Relaxed structures from a DFT study of Zn on Ge's site in GeO2 (P42/mnm)

They can include metastable forms and reference structures, such as a clean host or a free molecule. Learned potentials proposed many of the starting structures, and made any amorphous part.

A periodic cell (Ge31O64Zn, charge -2), relaxed in r2SCAN:
96
Lattice="0 8.8233 -5.7402 8.8233 0 -5.7402 -8.8233 0 -5.7402" pbc="T T T"
O 0.898 7.923 -15.678
O -1.361 7.465 -14.343
O 0.851 3.558 -12.921
O -0.86 5.274 -12.913
Ge -2.207 6.618 -12.922
Ge 2.205 6.619 -12.916
O -3.552 7.964 -12.913
O 0.858 7.965 -12.905
O 5.265 7.972 -12.921
O -1.358 3.074 -11.482
Ge -0.006 4.399 -11.482
O -3.064 5.76 -11.482
O 1.348 5.753 -11.482
O -5.752 7.468 -11.482
O -1.352 7.474 -11.481
O 3.07 7.476 -11.482
Ge -4.426 8.819 -11.482
Ge 2.204 2.206 -10.06
O -0.86 5.274 -10.051
Ge 6.618 6.62 -10.06
O -3.552 7.964 -10.051
O 0.858 7.965 -10.058
Ge -2.181 2.182 -10.034
O -3.551 3.551 -10.048
O 0.851 3.558 -10.043
O 5.27 3.553 -10.043
O -5.272 5.274 -10.048
O 3.552 5.273 -10.043
Ge -6.644 6.644 -10.034
Ge -2.207 6.618 -10.041
Ge 2.205 6.619 -10.048
O 5.264 7.971 -10.042
O -0.9 0.902 -9.938
Ge -0.001 0.001 -8.638
O -3.104 1.371 -8.593
O 1.36 1.36 -8.603
O 5.72 1.372 -8.631
O -5.757 3.069 -8.608
O -1.372 3.105 -8.593
O 3.067 3.07 -8.615
O 7.452 3.105 -8.631
Ge -4.412 4.413 -8.614
Ge 0 4.413 -8.612
Ge 4.411 4.413 -8.609
O -7.453 5.72 -8.593
O 1.371 5.72 -8.631
O -3.068 5.756 -8.608
O 5.755 5.756 -8.615
O -5.721 7.454 -8.593
O -1.361 7.465 -8.621
O 3.102 7.454 -8.631
O 0.898 7.923 -7.285
O -5.266 0.854 -7.181
O -0.859 0.861 -7.165
O 3.551 0.861 -7.173
Ge -6.619 2.206 -7.163
Ge -2.206 2.206 -7.177
Ge 2.206 2.207 -7.182
Ge 6.642 2.182 -7.189
O -3.553 3.553 -7.18
O 0.859 3.551 -7.173
O 5.272 3.551 -7.175
O -5.271 5.273 -7.18
O -0.852 5.267 -7.181
O 3.551 5.274 -7.175
Ge -2.205 6.62 -7.163
Ge 2.18 6.644 -7.189
Ge -0.001 0.001 -5.742
Ge 4.425 0.007 -5.742
O -3.071 1.349 -5.742
O -7.413 1.411 -5.742
O 1.351 1.352 -5.741
O 5.75 1.358 -5.741
O -5.729 3.097 -5.741
O -1.35 3.073 -5.742
O 3.063 3.066 -5.742
Ge -4.412 4.413 -5.742
Ge 0.005 4.426 -5.742
Ge 4.411 4.412 -5.741
O -3.096 5.728 -5.741
O 1.358 5.751 -5.742
O -1.412 7.415 -5.741
O -5.266 0.854 -4.303
O -0.859 0.861 -4.318
O 3.55 0.861 -4.311
Ge -2.206 2.207 -4.308
Ge 2.206 2.207 -4.302
O 0.858 3.551 -4.311
O -0.852 5.267 -4.303
Ge -4.412 0.001 -2.871
Ge 4.411 0.001 -2.872
O 1.36 1.36 -2.88
Ge -0.001 4.413 -2.871
Ge -0.001 0.001 -2.845
O -0.901 0.901 -1.545
Zn 0 0.002 -0.001

A periodic cell (Ge31O64Zn, atomic moments summing to 1.8 μB), relaxed in r2SCAN:
96
Lattice="0 8.8233 -5.7402 8.8233 0 -5.7402 -8.8233 0 -5.7402" pbc="T T T"
O 0.881 7.941 -15.721
O -1.355 7.47 -14.351
O 0.862 3.567 -12.92
O -0.862 5.271 -12.916
Ge -2.206 6.619 -12.919
Ge 2.204 6.619 -12.916
O -3.554 7.963 -12.916
O 0.859 7.965 -12.912
O 5.257 7.961 -12.92
O -1.349 3.067 -11.481
Ge -0.003 4.411 -11.482
O -3.065 5.759 -11.482
O 1.345 5.76 -11.483
O -5.758 7.477 -11.482
O -1.349 7.477 -11.482
O 3.064 7.479 -11.483
Ge 2.214 2.216 -10.056
Ge 6.608 6.61 -10.056
O 0.859 7.964 -10.053
O -0.885 0.885 -9.978
Ge -2.201 2.201 -10.044
O -3.553 3.553 -10.049
O 0.861 3.566 -10.044
O 5.273 3.55 -10.039
O -5.272 5.273 -10.049
O -0.862 5.272 -10.047
O 3.55 5.275 -10.04
Ge -6.623 6.623 -10.047
Ge -2.206 6.619 -10.045
Ge 2.205 6.619 -10.05
O -3.554 7.962 -10.047
O 5.257 7.962 -10.043
Ge -0.002 0.003 -8.616
O -3.078 1.355 -8.606
O 1.354 1.355 -8.611
O 5.748 1.354 -8.616
O -5.756 3.069 -8.612
O -1.356 3.079 -8.606
O 3.067 3.069 -8.611
O 7.47 3.076 -8.616
Ge -4.412 4.412 -8.613
Ge 0 4.413 -8.612
Ge 4.411 4.413 -8.611
O -7.471 5.749 -8.608
O 1.355 5.746 -8.618
O -3.068 5.756 -8.612
O 5.755 5.756 -8.611
O -5.749 7.472 -8.608
O -1.356 7.471 -8.612
O 3.077 7.47 -8.618
Ge 0.001 8.822 -8.607
O -5.259 0.863 -7.18
O -0.861 0.862 -7.17
O 3.553 0.863 -7.176
Ge -6.609 2.216 -7.167
Ge -2.206 2.207 -7.175
Ge 2.205 2.206 -7.179
Ge 6.622 2.202 -7.177
O -3.551 3.551 -7.184
O 0.86 3.553 -7.176
O 5.271 3.553 -7.175
O -5.274 5.275 -7.185
O -0.862 5.26 -7.18
O 3.552 5.273 -7.175
Ge -2.215 6.609 -7.167
Ge 2.199 6.624 -7.18
O 0.883 7.939 -7.245
Ge -4.414 -0.001 -5.742
Ge -0.001 0.001 -5.742
Ge 4.413 0.003 -5.741
O -3.065 1.346 -5.741
O 1.348 1.349 -5.742
O 5.756 1.349 -5.741
O -7.414 1.411 -5.741
O -5.728 3.098 -5.742
O -1.346 3.066 -5.742
O 3.064 3.066 -5.742
Ge -4.412 4.413 -5.742
Ge 0.002 4.415 -5.742
Ge 4.411 4.412 -5.742
O -3.097 5.728 -5.741
O 1.348 5.757 -5.742
O -1.411 7.415 -5.741
O -5.258 0.864 -4.303
O -0.86 0.861 -4.311
O 3.552 0.863 -4.307
Ge -2.205 2.206 -4.309
Ge 2.205 2.206 -4.304
O 0.861 3.554 -4.307
O -0.863 5.259 -4.303
Ge -4.412 0.001 -2.872
Ge 4.411 0.001 -2.871
O 1.354 1.355 -2.872
Ge -0.001 4.412 -2.871
O -0.882 0.883 -1.502
Zn 0 0.001 -0.001

A periodic cell (Ge31O64Zn, charge -1, atomic moments summing to 0.9 μB), relaxed in r2SCAN:
96
Lattice="0 8.8233 -5.7402 8.8233 0 -5.7402 -8.8233 0 -5.7402" pbc="T T T"
O 0.88 7.942 -15.721
O -1.354 7.473 -14.352
O 0.861 3.569 -12.923
O -0.858 5.276 -12.918
Ge -2.204 6.622 -12.923
Ge 2.208 6.621 -12.919
O -3.551 7.966 -12.917
O 0.861 7.968 -12.913
O 5.259 7.967 -12.924
O -1.348 3.072 -11.483
Ge 0 4.411 -11.484
O -3.062 5.763 -11.484
O 1.349 5.761 -11.485
O -5.756 7.48 -11.484
O -1.347 7.48 -11.484
O 3.066 7.481 -11.485
Ge 2.212 2.215 -10.061
O -3.551 3.555 -10.051
O -5.269 5.277 -10.051
O -0.858 5.277 -10.051
Ge 2.209 6.62 -10.051
Ge 6.613 6.616 -10.062
O -3.551 7.966 -10.051
O 0.861 7.966 -10.056
O -0.883 0.888 -9.978
Ge -2.194 2.201 -10.046
O 0.86 3.567 -10.045
O 5.274 3.553 -10.041
O 3.553 5.278 -10.042
Ge -6.624 6.631 -10.049
Ge -2.203 6.622 -10.046
O 5.259 7.967 -10.044
Ge -0.001 0.005 -8.621
O -3.076 1.359 -8.608
O 1.357 1.357 -8.611
O 5.749 1.359 -8.619
O -5.755 3.072 -8.613
O -1.356 3.085 -8.607
O 3.068 3.072 -8.615
O 7.47 3.08 -8.619
Ge -4.41 4.415 -8.615
Ge 0.002 4.416 -8.614
Ge 4.413 4.416 -8.613
O 1.359 5.747 -8.621
O -7.467 5.75 -8.609
O -3.065 5.76 -8.613
O 5.758 5.759 -8.615
O -5.745 7.473 -8.609
O -1.355 7.473 -8.615
O 3.079 7.472 -8.621
O -5.256 0.865 -7.183
O -0.858 0.866 -7.171
O 3.555 0.866 -7.177
Ge -6.611 2.215 -7.166
Ge -2.206 2.211 -7.178
Ge 2.207 2.209 -7.182
Ge 6.628 2.201 -7.179
O -3.55 3.554 -7.186
O 0.862 3.555 -7.177
O 5.272 3.555 -7.177
O -5.271 5.278 -7.187
O -0.856 5.264 -7.184
O 3.554 5.276 -7.177
Ge -2.21 6.615 -7.165
Ge 2.197 6.631 -7.182
O 0.886 7.944 -7.248
Ge -4.415 0.002 -5.745
Ge 0.002 0.004 -5.743
Ge 4.419 0.005 -5.744
O -3.063 1.35 -5.744
O -7.411 1.413 -5.743
O 1.351 1.352 -5.744
O 5.759 1.351 -5.743
O -5.727 3.101 -5.744
O -1.345 3.07 -5.744
O 3.065 3.069 -5.744
Ge -4.41 4.415 -5.744
Ge 0.003 4.421 -5.745
Ge 4.413 4.416 -5.744
O -3.095 5.729 -5.743
O 1.351 5.76 -5.744
O -1.41 7.418 -5.744
O -5.256 0.864 -4.305
O -0.858 0.864 -4.314
O 3.555 0.865 -4.311
Ge -2.204 2.211 -4.31
Ge 2.207 2.21 -4.305
O 0.861 3.556 -4.311
O -0.858 5.262 -4.304
Ge -4.41 0.004 -2.874
Ge 0.003 0.002 -2.866
Ge 4.413 0.004 -2.874
O 1.357 1.358 -2.876
Ge 0.002 4.415 -2.874
O -0.877 0.889 -1.506
Zn 0.001 0.003 -0.002

A periodic cell (Ge77O156Zn, charge -2), relaxed in r2SCAN:
234
Lattice="0 13.235 2.8701 -13.235 0 2.8701 8.8233 4.4117 11.4803" pbc="T T T"
Zn 0 0 0
O -5.281 0.857 1.433
Ge -2.176 2.177 1.449
O -0.857 5.281 1.433
O -0.898 0.899 1.544
O -11.819 1.415 2.87
O -7.479 1.351 2.871
O -3.11 1.376 2.894
O 1.364 1.363 2.876
O -10.128 3.107 2.87
O -5.757 3.063 2.873
O -1.376 3.11 2.894
Ge -8.815 4.42 2.87
Ge -4.404 4.404 2.869
Ge -0.007 4.415 2.871
O -7.472 5.763 2.87
O -3.063 5.757 2.873
O 1.35 5.759 2.873
O -5.763 7.472 2.87
O -1.351 7.479 2.871
Ge -4.42 8.814 2.87
Ge 0.004 8.837 2.87
O -3.107 10.128 2.87
O -1.416 11.82 2.871
O -9.661 0.863 4.315
Ge -11.026 2.21 4.289
Ge -6.622 2.207 4.307
Ge -2.203 2.203 4.305
Ge 2.206 2.206 4.295
O -12.374 3.573 4.315
O -7.947 3.568 4.312
O -3.558 3.558 4.318
O 0.859 3.561 4.309
O -9.668 5.29 4.309
O -5.273 5.273 4.303
O -0.852 5.285 4.312
Ge -11.03 6.617 4.304
Ge -6.622 6.621 4.308
Ge -2.206 6.622 4.307
Ge 2.203 6.621 4.304
O -3.569 7.946 4.312
O -7.968 7.968 4.307
O 0.855 7.955 4.305
O -9.688 9.688 4.303
O -5.29 9.668 4.309
O -0.863 9.662 4.315
Ge -6.617 11.03 4.304
Ge -2.21 11.026 4.29
O -3.574 12.374 4.316
O 0.898 12.337 4.415
O -10.162 3.074 5.735
O -5.758 3.064 5.744
O -1.351 3.069 5.744
O 3.064 3.063 5.734
Ge -8.825 4.414 5.739
Ge -4.415 4.415 5.742
Ge -0.001 4.414 5.74
O -7.477 5.762 5.744
O -3.063 5.758 5.744
O 1.347 5.759 5.741
O -10.173 7.48 5.741
O -5.763 7.476 5.744
O -1.35 7.476 5.747
O 3.061 7.476 5.741
Ge -8.838 8.838 5.74
Ge -4.415 8.824 5.739
Ge 0.005 8.823 5.742
O -11.881 10.163 5.74
O -7.479 10.173 5.741
O -3.074 10.162 5.735
O -10.164 11.881 5.74
O -5.759 11.886 5.743
O -1.364 11.872 5.747
Ge -8.838 13.231 5.74
Ge -4.415 13.242 5.742
Ge 0 13.235 5.713
O 1.375 10.125 5.764
Ge -6.618 2.207 7.179
Ge -2.206 2.206 7.175
O -7.965 3.557 7.176
O -3.555 3.556 7.177
O 0.859 3.555 7.173
O 5.262 3.551 7.17
O -9.682 5.274 7.176
O -5.272 5.272 7.177
O -0.856 5.271 7.177
O 3.539 5.262 7.169
Ge -6.623 6.623 7.177
Ge -2.207 6.619 7.178
Ge 2.205 6.617 7.175
O -7.971 7.97 7.173
O -3.557 7.964 7.176
O 0.85 7.95 7.181
O -9.69 9.69 7.176
O -5.274 9.682 7.176
O -0.86 9.674 7.181
O 3.557 9.678 7.19
Ge -6.621 11.032 7.175
Ge -2.206 11.03 7.165
Ge 2.203 11.031 7.175
Ge -11.059 11.059 7.188
O -7.955 12.38 7.175
O -3.562 12.376 7.179
O 0.859 12.375 7.188
O -5.285 14.088 7.182
O -0.859 14.094 7.188
O -5.763 3.061 8.61
O -1.343 3.061 8.606
O 3.064 3.061 8.604
Ge -8.825 4.413 8.609
Ge -4.412 4.413 8.618
Ge 0.002 4.41 8.61
Ge 4.411 4.417 8.608
O -7.482 5.763 8.606
O -3.06 5.763 8.609
O 1.347 5.758 8.609
O 5.714 5.786 8.586
O -5.763 7.482 8.606
O -1.348 7.475 8.616
O 3.065 7.472 8.61
Ge -8.835 8.835 8.609
Ge -4.413 8.825 8.609
Ge 0.002 8.821 8.612
Ge 4.423 8.812 8.612
O -7.476 10.174 8.611
O -3.063 10.171 8.604
O 1.352 10.165 8.614
O -10.126 11.86 8.634
O -5.759 11.889 8.611
O -1.351 11.884 8.611
O 3.07 11.884 8.614
Ge -8.823 13.23 8.612
Ge -4.414 13.237 8.611
Ge 0 13.234 8.602
Ge 4.414 13.233 8.611
O -7.475 14.585 8.617
O -3.069 14.586 8.614
O 1.351 14.586 8.611
O -3.553 3.553 10.033
O 0.873 3.559 10.038
O -5.271 5.271 10.033
O -0.85 5.271 10.041
O 3.544 5.266 10.046
Ge -6.615 6.616 10.045
Ge 2.21 6.614 10.046
Ge 6.647 6.588 10.032
O -7.968 7.968 10.03
O -3.552 7.972 10.04
O 0.862 7.965 10.045
O 5.278 7.957 10.044
O -5.262 9.697 10.039
O -0.855 9.682 10.044
O 3.559 9.676 10.047
Ge -6.617 11.03 10.045
Ge -2.205 11.028 10.042
Ge 2.212 11.024 10.044
O -3.555 12.375 10.043
O 0.86 12.375 10.044
O 5.27 12.373 10.045
O -5.271 14.092 10.048
O -0.856 14.091 10.043
O 3.553 14.09 10.044
Ge 2.207 15.44 10.042
Ge -2.205 6.617 10.055
O -7.95 12.385 10.051
O -9.674 14.095 10.05
Ge -4.412 4.411 11.507
Ge 0.003 4.404 11.479
Ge 4.426 4.416 11.481
O -3.048 5.775 11.474
O 1.348 5.761 11.477
O 5.752 5.766 11.48
O -5.787 7.521 11.457
O -1.337 7.485 11.485
O 3.068 7.474 11.48
O 7.469 7.483 11.48
Ge -4.417 8.824 11.478
Ge 0.003 8.822 11.482
Ge 4.426 8.809 11.48
O -7.472 10.17 11.48
O -3.062 10.171 11.474
O 1.351 10.17 11.477
O 5.761 10.167 11.48
O -5.758 11.888 11.479
O -1.348 11.888 11.477
O 3.065 11.884 11.477
Ge -4.41 13.233 11.481
Ge 0.004 13.231 11.478
Ge 4.413 13.233 11.482
O -7.476 14.583 11.487
O -3.061 14.578 11.476
O 1.347 14.583 11.476
O 5.751 14.572 11.486
O -5.309 5.31 12.806
O -0.838 5.273 12.905
Ge -2.201 6.621 12.931
Ge 2.206 6.616 12.916
O -3.549 7.985 12.905
O 0.879 7.979 12.911
O 5.276 7.958 12.918
O -5.267 9.692 12.916
O -0.843 9.7 12.909
O 3.557 9.679 12.914
Ge -6.615 11.026 12.916
Ge -2.205 11.025 12.914
Ge 2.21 11.026 12.912
Ge 6.619 11.03 12.916
O -3.559 12.362 12.909
O 0.861 12.374 12.917
O 5.256 12.356 12.912
O -5.271 14.085 12.912
O -0.853 14.088 12.903
O 3.535 14.078 12.909
O 7.962 14.073 12.906
Ge -6.617 15.441 12.926
Ge -2.208 15.444 12.915
Ge 2.21 15.44 12.914
Ge 6.614 15.437 12.932
O 5.25 16.784 12.906
O -3.061 10.168 14.349
O -5.761 11.888 14.348
O -1.349 11.89 14.347
Ge -4.404 13.232 14.349
O -3.036 14.536 14.327
O 1.345 14.583 14.347
O -5.775 16.283 14.344
O -1.302 16.271 14.327
O 3.067 16.296 14.349
Ge -4.416 8.809 14.35
Ge -0.008 13.243 14.352
O -3.514 16.748 15.676
O -3.555 12.365 15.788
Ge -2.235 15.47 15.772
O 0.869 16.79 15.787

A periodic cell (Ge77O156Zn, charge -1, atomic moments summing to 0.9 μB), relaxed in r2SCAN:
234
Lattice="0 13.235 2.8701 -13.235 0 2.8701 8.8233 4.4117 11.4803" pbc="T T T"
Zn -0.001 0 0
O -5.276 0.86 1.435
Ge -2.194 2.195 1.438
O -0.86 5.276 1.435
O -0.882 0.883 1.504
O -11.822 1.411 2.87
O -7.473 1.35 2.872
O -3.086 1.361 2.882
O 1.358 1.357 2.873
O -10.13 3.105 2.87
O -5.757 3.065 2.872
O -1.361 3.086 2.882
Ge -8.813 4.422 2.87
Ge -4.409 4.409 2.871
Ge -0.002 4.416 2.871
O -7.472 5.763 2.87
O -3.065 5.757 2.873
O 1.349 5.762 2.872
O -5.764 7.472 2.871
O -1.351 7.474 2.872
Ge -4.422 8.813 2.87
Ge 0 8.828 2.87
O -3.106 10.129 2.87
O -1.413 11.823 2.87
O -9.661 0.864 4.312
Ge -11.022 2.214 4.29
Ge -6.618 2.209 4.308
Ge -2.205 2.205 4.308
Ge 2.205 2.206 4.297
O -12.373 3.574 4.313
O -7.949 3.567 4.311
O -3.555 3.555 4.31
O 0.859 3.558 4.307
O -9.669 5.288 4.31
O -5.272 5.271 4.306
O -0.858 5.276 4.309
Ge -11.028 6.619 4.305
Ge -6.62 6.619 4.309
Ge -2.209 6.618 4.308
Ge 2.205 6.62 4.305
O -3.567 7.948 4.312
O -7.967 7.966 4.306
O 0.858 7.96 4.306
O -9.684 9.684 4.304
O -5.288 9.669 4.31
O -0.864 9.661 4.312
Ge -6.62 11.027 4.305
Ge -2.215 11.022 4.291
O -3.575 12.372 4.313
O 0.88 12.352 4.373
O -10.164 3.072 5.739
O -5.756 3.064 5.745
O -1.348 3.067 5.743
O 3.064 3.065 5.737
Ge -8.824 4.413 5.741
Ge -4.413 4.413 5.742
Ge 0 4.413 5.74
O -7.476 5.761 5.744
O -3.064 5.756 5.745
O 1.348 5.759 5.741
O -10.171 7.479 5.742
O -5.762 7.475 5.744
O -1.35 7.472 5.745
O 3.064 7.476 5.742
Ge -8.83 8.829 5.741
Ge -4.414 8.823 5.741
Ge -0.001 8.82 5.741
O -11.885 10.166 5.74
O -7.48 10.17 5.742
O -3.072 10.164 5.739
O -10.167 11.885 5.74
O -5.762 11.885 5.742
O -1.358 11.878 5.744
Ge -8.828 13.235 5.74
Ge -4.417 13.237 5.742
Ge -0.001 13.236 5.731
O 1.36 10.151 5.75
Ge -6.616 2.207 7.181
Ge -2.206 2.206 7.175
O -7.963 3.555 7.177
O -3.553 3.553 7.176
O 0.858 3.553 7.174
O 5.265 3.551 7.173
O -9.681 5.274 7.177
O -5.272 5.272 7.176
O -0.858 5.27 7.176
O 3.548 5.268 7.173
Ge -6.62 6.62 7.178
Ge -2.207 6.617 7.18
Ge 2.205 6.617 7.175
O -7.968 7.967 7.176
O -3.556 7.963 7.177
O 0.856 7.96 7.178
O -9.684 9.684 7.177
O -5.274 9.681 7.177
O -0.86 9.677 7.178
O 3.554 9.681 7.179
Ge -11.04 11.04 7.176
Ge -6.62 11.03 7.175
Ge -2.207 11.03 7.168
Ge 2.204 11.031 7.176
O -7.96 12.377 7.177
O -3.559 12.376 7.178
O 0.858 12.376 7.184
O -5.276 14.093 7.18
O -0.859 14.094 7.184
O -5.76 3.064 8.612
O -1.345 3.063 8.608
O 3.059 3.062 8.605
Ge -8.824 4.411 8.61
Ge -4.411 4.412 8.612
Ge 0.001 4.412 8.61
Ge 4.408 4.411 8.609
O -7.479 5.76 8.61
O -3.063 5.759 8.612
O 1.348 5.759 8.609
O 5.739 5.771 8.6
O -5.761 7.478 8.609
O -1.347 7.476 8.614
O 3.064 7.476 8.609
Ge -8.827 8.826 8.61
Ge -4.411 8.824 8.61
Ge -0.001 8.822 8.611
Ge 4.415 8.82 8.611
O -7.476 10.171 8.612
O -3.065 10.171 8.607
O 1.349 10.168 8.612
O -10.151 11.876 8.621
O -5.76 11.887 8.611
O -1.349 11.887 8.609
O 3.066 11.886 8.611
Ge -8.82 13.236 8.612
Ge -4.413 13.235 8.611
Ge -0.001 13.235 8.609
Ge 4.412 13.236 8.611
O -7.471 14.584 8.616
O -3.067 14.583 8.613
O 1.347 14.583 8.609
O -3.553 3.553 10.037
O 0.864 3.553 10.041
O -5.27 5.271 10.037
O -0.853 5.271 10.043
O 3.548 5.27 10.044
Ge -6.616 6.616 10.045
Ge 2.208 6.616 10.045
Ge 6.628 6.606 10.045
O -7.966 7.966 10.042
O -3.552 7.97 10.043
O 0.862 7.966 10.044
O 5.272 7.962 10.043
O -5.268 9.687 10.043
O -0.856 9.684 10.044
O 3.556 9.679 10.045
Ge -6.617 11.03 10.046
Ge -2.205 11.03 10.041
Ge 2.208 11.027 10.043
O -7.96 12.378 10.048
O -3.554 12.376 10.045
O 0.859 12.375 10.045
O 5.269 12.373 10.044
O -9.677 14.095 10.048
O -5.27 14.093 10.047
O -0.859 14.093 10.045
O 3.551 14.091 10.044
Ge 2.204 15.439 10.04
Ge -2.205 6.617 10.053
Ge -4.412 4.411 11.49
Ge 0.004 4.41 11.479
Ge 4.416 4.411 11.481
O -3.054 5.769 11.477
O 1.35 5.761 11.478
O 5.754 5.761 11.481
O -5.772 7.496 11.47
O -1.34 7.483 11.482
O 3.067 7.476 11.479
O 7.473 7.481 11.481
Ge -4.411 8.826 11.48
Ge 0.002 8.823 11.48
Ge 4.418 8.817 11.48
O -7.476 10.171 11.479
O -3.063 10.175 11.475
O 1.35 10.171 11.477
O 5.759 10.167 11.479
O -5.76 11.887 11.48
O -1.348 11.891 11.476
O 3.064 11.886 11.477
Ge -4.412 13.234 11.481
Ge 0 13.234 11.479
Ge 4.412 13.233 11.48
O -7.476 14.582 11.484
O -3.064 14.58 11.478
O 1.344 14.582 11.476
O 5.752 14.575 11.482
O -5.292 5.295 12.848
O -0.838 5.274 12.908
Ge -2.197 6.625 12.93
Ge 2.207 6.619 12.915
O -3.548 7.985 12.909
O 0.876 7.978 12.911
O 5.272 7.963 12.917
O -5.27 9.687 12.914
O -0.845 9.698 12.909
O 3.555 9.681 12.915
Ge -6.617 11.027 12.916
Ge -2.203 11.028 12.913
Ge 2.208 11.028 12.912
Ge 6.616 11.028 12.916
O -3.554 12.371 12.912
O 0.859 12.375 12.915
O 5.257 12.359 12.911
O -5.271 14.088 12.914
O -0.857 14.092 12.911
O 3.536 14.08 12.909
O 7.961 14.073 12.908
Ge -6.617 15.441 12.924
Ge -2.207 15.442 12.913
Ge 2.206 15.437 12.913
Ge 6.61 15.432 12.931
O 5.249 16.783 12.908
O -3.061 10.173 14.349
O -5.762 11.885 14.349
O -1.347 11.89 14.348
Ge -4.41 13.231 14.35
O -3.051 14.561 14.339
O 1.344 14.581 14.348
O -5.77 16.29 14.348
O -1.327 16.286 14.339
O 3.061 16.296 14.349
Ge -4.412 8.819 14.351
Ge -0.003 13.237 14.35
O -3.53 16.764 15.717
O -3.552 12.37 15.786
Ge -2.218 15.452 15.783
O 0.864 16.787 15.786

A periodic cell (Ge31O64Zn, charge -2), relaxed in HSE06:
96
Lattice="0 8.8233 -5.7402 8.8233 0 -5.7402 -8.8233 0 -5.7402" pbc="T T T"
O 0.896 7.926 -15.662
O -1.37 7.456 -14.343
O 0.847 3.564 -12.921
O -0.858 5.268 -12.913
Ge -2.207 6.618 -12.919
Ge 2.205 6.619 -12.915
O -3.558 7.967 -12.913
O 0.854 7.97 -12.902
O 5.259 7.977 -12.921
O -1.358 3.062 -11.482
Ge -0.008 4.398 -11.482
O -3.062 5.763 -11.482
O 1.353 5.757 -11.481
O -5.764 7.468 -11.482
O -1.356 7.469 -11.482
O 3.066 7.471 -11.482
Ge -4.427 8.817 -11.482
Ge 2.207 2.209 -10.066
O -0.858 5.267 -10.051
Ge 6.615 6.616 -10.065
O -3.558 7.967 -10.051
O 0.854 7.969 -10.062
Ge -2.174 2.175 -10.03
O -3.554 3.554 -10.049
O 0.847 3.564 -10.042
O 5.266 3.558 -10.042
O -5.27 5.271 -10.049
O 3.556 5.268 -10.042
Ge -2.207 6.618 -10.045
Ge 2.205 6.619 -10.048
Ge -6.65 6.651 -10.03
O 5.259 7.976 -10.042
O -0.898 0.899 -9.922
Ge -0.001 0.001 -8.635
O -3.098 1.373 -8.59
O 1.369 1.369 -8.604
O 5.724 1.373 -8.633
O -5.761 3.065 -8.609
O -1.374 3.099 -8.59
O 3.062 3.065 -8.615
O 7.451 3.1 -8.633
Ge -4.412 4.413 -8.616
Ge -0.001 4.412 -8.612
Ge 4.411 4.413 -8.608
O -7.451 5.726 -8.59
O 1.372 5.726 -8.633
O -3.063 5.761 -8.609
O 5.76 5.761 -8.615
O -5.727 7.452 -8.59
O -1.37 7.456 -8.62
O 3.097 7.453 -8.633
O 0.896 7.926 -7.301
O -5.26 0.849 -7.181
O -0.855 0.856 -7.162
O 3.557 0.858 -7.173
Ge -6.616 2.209 -7.158
Ge -2.206 2.206 -7.174
Ge 2.206 2.208 -7.179
Ge 6.649 2.175 -7.194
O -3.557 3.557 -7.182
O 0.856 3.558 -7.173
O 5.269 3.554 -7.174
O -5.267 5.268 -7.182
O -0.848 5.261 -7.181
O 3.553 5.271 -7.175
Ge -2.209 6.616 -7.158
Ge 2.173 6.651 -7.194
Ge 0 0.001 -5.741
Ge 4.426 0.008 -5.741
O -7.398 1.426 -5.742
O -3.067 1.354 -5.741
O 1.356 1.357 -5.742
O 5.762 1.358 -5.742
O -5.724 3.101 -5.742
O -1.354 3.068 -5.741
O 3.06 3.062 -5.741
Ge -4.412 4.413 -5.742
Ge 0.007 4.428 -5.741
Ge 4.411 4.413 -5.742
O -3.1 5.724 -5.742
O 1.357 5.763 -5.742
O -1.426 7.4 -5.742
O -5.26 0.849 -4.302
O -0.855 0.856 -4.322
O 3.557 0.859 -4.311
Ge -2.206 2.207 -4.307
Ge 2.206 2.207 -4.304
O 0.857 3.558 -4.31
O -0.848 5.261 -4.302
Ge -4.412 0.001 -2.872
Ge 4.411 0.001 -2.872
O 1.368 1.369 -2.88
Ge 0 4.413 -2.871
Ge -0.001 0.001 -2.848
O -0.898 0.899 -1.561
Zn 0 0.002 -0.001
